Relaxed structures: Pd3In

A uniaxial stress strained Pd3In along [111]. Positive strain is tensile. The atoms and the rest of the lattice relaxed, so that the only stress is the imposed one.

Pd3In (Pm-3m), relaxed in vdW-DF3-opt1 (Quantum ESPRESSO):
{"group": "Pm-3m", "cell": {"a": 3.985}, "sites": [["In", "1a", 0, 0, 0], ["Pd", "3c", 0, 0.5, 0.5]]}

Pd3In (Pm-3m), relaxed in MS2 (VASP):
{"group": "Pm-3m", "cell": {"a": 3.973}, "sites": [["In", "1a", 0, 0, 0], ["Pd", "3c", 0, 0.5, 0.5]]}

Pd3In (Pm-3m), -0.8% uniaxial strain along [111], relaxed in r2SCAN (VASP):
{"group": "R-3m", "cell": {"a": 5.68, "c": 6.883}, "sites": [["In", "3a", 0, 0, 0], ["Pd", "9e", 0, 0.5, 0]]}

Pd3In (Pm-3m), -0.8% uniaxial strain along [111], relaxed in PBEsol (Quantum ESPRESSO):
{"group": "R-3m", "cell": {"a": 5.628, "c": 6.82}, "sites": [["In", "3a", 0, 0, 0], ["Pd", "9e", 0, 0.5, 0]]}

Pd3In (Pm-3m), -0.8% uniaxial strain along [111], relaxed in vdW-DF3-opt1 (Quantum ESPRESSO):
{"group": "R-3m", "cell": {"a": 5.651, "c": 6.848}, "sites": [["In", "3a", 0, 0, 0], ["Pd", "9e", 0, 0.5, 0]]}

Pd3In (Pm-3m), +0.8% uniaxial strain along [111], relaxed in r2SCAN (VASP):
{"group": "R-3m", "cell": {"a": 5.651, "c": 6.994}, "sites": [["In", "3a", 0, 0, 0], ["Pd", "9e", 0, 0.5, 0]]}

Pd3In (Pm-3m), +0.8% uniaxial strain along [111], relaxed in PBEsol (Quantum ESPRESSO):
{"group": "R-3m", "cell": {"a": 5.6, "c": 6.93}, "sites": [["In", "3a", 0, 0, 0], ["Pd", "9e", 0, 0.5, 0]]}

Pd3In (Pm-3m), +0.8% uniaxial strain along [111], relaxed in vdW-DF3-opt1 (Quantum ESPRESSO):
{"group": "R-3m", "cell": {"a": 5.622, "c": 6.958}, "sites": [["In", "3a", 0, 0, 0], ["Pd", "9e", 0, 0.5, 0]]}

Pd3In (Pm-3m), +1.6% uniaxial strain along [111], relaxed in r2SCAN (VASP):
{"group": "R-3m", "cell": {"a": 5.638, "c": 7.049}, "sites": [["In", "3a", 0, 0, 0], ["Pd", "9e", 0, 0.5, 0]]}

Pd3In (Pm-3m), +1.6% uniaxial strain along [111], relaxed in PBEsol (Quantum ESPRESSO):
{"group": "R-3m", "cell": {"a": 5.587, "c": 6.985}, "sites": [["In", "3a", 0, 0, 0], ["Pd", "9e", 0, 0.5, 0]]}

Pd3In (Pm-3m), +1.6% uniaxial strain along [111], relaxed in vdW-DF3-opt1 (Quantum ESPRESSO):
{"group": "R-3m", "cell": {"a": 5.609, "c": 7.013}, "sites": [["In", "3a", 0, 0, 0], ["Pd", "9e", 0, 0.5, 0]]}

Pd3In (Pm-3m), +1.6% uniaxial strain along [111], relaxed in MS2 (VASP):
{"group": "R-3m", "cell": {"a": 5.592, "c": 6.992}, "sites": [["In", "3a", 0, 0, 0], ["Pd", "9e", 0, 0.5, 0]]}

Pd3In (Pm-3m), +1.6% uniaxial strain along [111], other dimensions held, relaxed in r2SCAN (VASP):
{"group": "R-3m", "cell": {"a": 5.665, "c": 7.049}, "sites": [["In", "3a", 0, 0, 0], ["Pd", "9e", 0, 0.5, 0]]}

Pd3In (Pm-3m), +1.6% uniaxial strain along [111], other dimensions held, relaxed in PBEsol (Quantum ESPRESSO):
{"group": "R-3m", "cell": {"a": 5.613, "c": 6.985}, "sites": [["In", "3a", 0, 0, 0], ["Pd", "9e", 0, 0.5, 0]]}

Pd3In (Pm-3m), +1.6% uniaxial strain along [111], other dimensions held, relaxed in vdW-DF3-opt1 (Quantum ESPRESSO):
{"group": "R-3m", "cell": {"a": 5.636, "c": 7.013}, "sites": [["In", "3a", 0, 0, 0], ["Pd", "9e", 0, 0.5, 0]]}
